Sr3IrMnO7 (I4mm)

The starting structure is that of Sr3RuMnO7 (I4mm), with Ru replaced by Ir.

VASP relaxed the atoms and the lattice in PBE+U, with PBE PAW potentials (O, Mn_pv, Sr_sv, Ir), a 520 eV cutoff, Gaussian smearing of 0.05 eV, U = 3.9 eV on Mn d and 6×6×6 k-points along the computed cell's own vectors. r2SCAN was run once at that geometry, with no U, from the same starting spins. The spins are collinear and spin–orbit coupling is left out, so no moment has an orbital part. An atom's moment is the part within a sphere round it, so the atoms' moments needn't add up to the cell's. In a test, such moments on V to Ni lay typically 0.2 to 0.4 μB from measured ordered moments. In a test, a search of spin orders like the one below ended with antiparallel spins for three in four known antiferromagnets, and with parallel ones for seven in eight ferromagnets.

Computing times, on virtual CPUs of a shared Intel Xeon server
Method | k-points | Work | Runs | Total CPU time
PBE+U (VASP) | 6×6×6 | 1 cell of 12 atoms, relaxed | 7 | 4.8 h
r2SCAN (VASP) | 6×6×6 | 1 cell of 12 atoms, fixed geometry | 1 | 27 min
A total includes any relaxation, mostly from another method's geometry, and further runs for band edges, spin states, other properties or references, whose cells and meshes can differ.

A machine-learned potential finds that the relaxed structure, once disturbed, distorts and gains about 24 meV per atom or more. In a metal, r2SCAN tends to overstate moments. The PBE+U formation energy is against the pure elements, each relaxed by the same method but with no U on Mn. It includes the fitted corrections of Wang et al. (2021) that the Materials Project uses: −0.687 eV for each O and −1.668 eV for each Mn. In a test on known compounds, such values lay typically 0.05 eV per atom from measured enthalpies, and over 0.18 in one case of ten. It doesn't show whether the crystal is stable against other compounds.

The crystal is tetragonal (I4mm). Its 12-atom cell in fractional coordinates:
a, b, c = 3.926, 3.926, 10.693 Å; α, β, γ = 100.58°, 79.42°, 90°
O 0.8066 0.1934 0.3868
O 0.1967 0.8033 0.6065
O 0.903 0.597 0.194
O 0.403 0.097 0.194
O 0.0999 0.4001 0.8003
O 0.5999 0.9001 0.8003
O 0.998 0.002 0.0039
Mn 0.8996 0.1004 0.2008
Sr 0.6879 0.3121 0.6241
Sr 0.3177 0.6823 0.3645
Sr 0.4911 0.5089 0.0178
Ir 0.0965 0.9035 0.8071

Spin moments in μB, in the same order of atoms:
PBE+U: −0.06 0.00 −0.06 −0.06 0.06 0.06 0.01 3.45 0.00 0.00 0.00 0.26
r2SCAN: −0.01 0.01 0.01 0.01 0.17 0.17 0.08 3.18 0.00 0.00 0.00 0.84

Net spin moment of the 12-atom cell: PBE+U gives 3.78 μB, r2SCAN gives 4.65 μB
Formation energy: PBE+U gives −2.412 eV/atom
Volume: PBE+U gives 13.26 Å³ per atom

In PBE+U the state given has parallel spins, and no gap or one of under 0.1 eV. Its spins started with sizes of 5 μB on Mn and 1 μB on Ir. The crystal was first relaxed from a start with parallel spins, and two other patterns of signs were then tried at that geometry. The first state is the one given. The nearest other had antiparallel spins that cancel, and lay 16 meV per atom of Mn above it. An order that wasn't tried may lie lower. The relaxation kept the symmetry of the atoms and their starting spins. Any distortions of under 0.02 Å were then averaged out. r2SCAN reached another spin state than PBE+U did.